Li5FeF8 (Cmmm)

The starting structure is Materials Project mp-776687.

Method
VASP relaxed the atoms and the lattice in PBE+U, with PBE PAW potentials (Li_sv, F, Fe_pv), a 520 eV cutoff, Gaussian smearing of 0.05 eV, U = 5.3 eV on Fe d and 5×5×4 k-points along the computed cell's own vectors. r2SCAN was run once at that geometry, with no U, from the same starting spins. The spins are collinear and spin–orbit coupling is left out, so no moment has an orbital part. An atom's moment is the part within a sphere round it, so the atoms' moments needn't add up to the cell's. In a test, such moments on V to Ni lay typically 0.2 to 0.4 μB from measured ordered moments. In a test, a search of spin orders like the one below ended with antiparallel spins for three in four known antiferromagnets, and with parallel ones for seven in eight ferromagnets.

Computing times, on virtual CPUs of a shared server
Method | k-points | Work | Runs | Total CPU time
PBE+U (VASP) | 5×5×4 | 1 cell of 14 atoms, relaxed | 6 | 3.6 h
r2SCAN (VASP) | 5×5×4 | 1 cell of 14 atoms, fixed geometry | 1 | 23 min
A total includes any relaxation, mostly from another method's geometry, and further runs for band edges, spin states, other properties or references, whose cells and meshes can differ.

The PBE+U formation energy is against the pure elements, each relaxed by the same method but with no U on Fe. It includes the fitted corrections of Wang et al. (2021) that the Materials Project uses: −0.462 eV for each F and −2.256 eV for each Fe. In a test on known compounds, such values lay typically 0.05 eV per atom from measured enthalpies, and over 0.18 in one case of ten. It doesn't show whether the crystal is stable against other compounds.

Structure
The crystal is orthorhombic, Cmmm (No. 65), with a = 5.825 Å, b = 8.388 Å, c = 5.978 Å. These and the sites are of the conventional cell, and the computed one has 14 atoms.

Element | Site | Position | Spin moment in PBE+U (μB) | Spin moment in r2SCAN (μB)
Li | 8m | 1/4, 1/4, 0.2235 | 0.00 | 0.00
Li | 2b | 0, 1/2, 0 | 0.00 | 0.00
F | 4i | 0, 0.2671, 0 | 0.00 | 0.00
F | 4j | 0, 0.2670, 1/2 | 0.08 | 0.10
F | 8o | 0.2748, 0, 0.2596 | 0.09 | 0.11
Fe | 2c | 0, 1/2, 1/2 | 4.40 | 4.26

Results
Net spin moment of the 14-atom cell: PBE+U gives 5.00 μB, r2SCAN gives 5.00 μB
Formation energy: PBE+U gives −3.019 eV/atom
Volume: PBE+U gives 10.43 Å³ per atom

In PBE+U the state given has parallel spins, and a gap at the computed k-points. Its spins started with sizes of 5 μB on Fe. The crystal was first relaxed from a start with parallel spins, and two other patterns of signs were then tried at that geometry. The first state is the one given. The nearest other had antiparallel spins that cancel, and lay within 1 meV per atom of Fe of it, above or below. So small a difference leaves the true order open. The relaxation kept the symmetry of the atoms and their starting spins. Any distortions of under 0.02 Å were then averaged out.